Relaxed structures: ReRh

A uniaxial stress strained ReRh along [110]. Positive strain is tensile. Indices refer to the conventional cell of the ordered crystal (P4/mmm). On the cubic axes of the simpler crystal in which Rh and Re aren't told apart, [110] is of the type <100>. The atoms and the rest of the lattice relaxed, so that the only stress is the imposed one.

ReRh (P4/mmm), -1% uniaxial strain along [110], relaxed in PBE (Quantum ESPRESSO):
{"group": "Cmmm", "cell": {"a": 3.773, "b": 3.829, "c": 3.967}, "sites": [["Re", "2c", 0, 0.5, 0.5], ["Rh", "2a", 0, 0, 0]]}

ReRh (P4/mmm), +1% uniaxial strain along [110], relaxed in PBE (Quantum ESPRESSO):
{"group": "Cmmm", "cell": {"a": 3.793, "b": 3.849, "c": 3.951}, "sites": [["Re", "2c", 0, 0.5, 0.5], ["Rh", "2a", 0, 0, 0]]}

ReRh (P4/mmm), +2% uniaxial strain along [110], relaxed in PBE (Quantum ESPRESSO):
{"group": "Cmmm", "cell": {"a": 3.774, "b": 3.887, "c": 3.946}, "sites": [["Re", "2c", 0, 0.5, 0.5], ["Rh", "2a", 0, 0, 0]]}

ReRh (P4/mmm), +2% uniaxial strain along [110], other dimensions held, relaxed in PBE (Quantum ESPRESSO):
{"group": "Cmmm", "cell": {"a": 3.811, "b": 3.887, "c": 3.958}, "sites": [["Re", "2c", 0, 0.5, 0.5], ["Rh", "2a", 0, 0, 0]]}
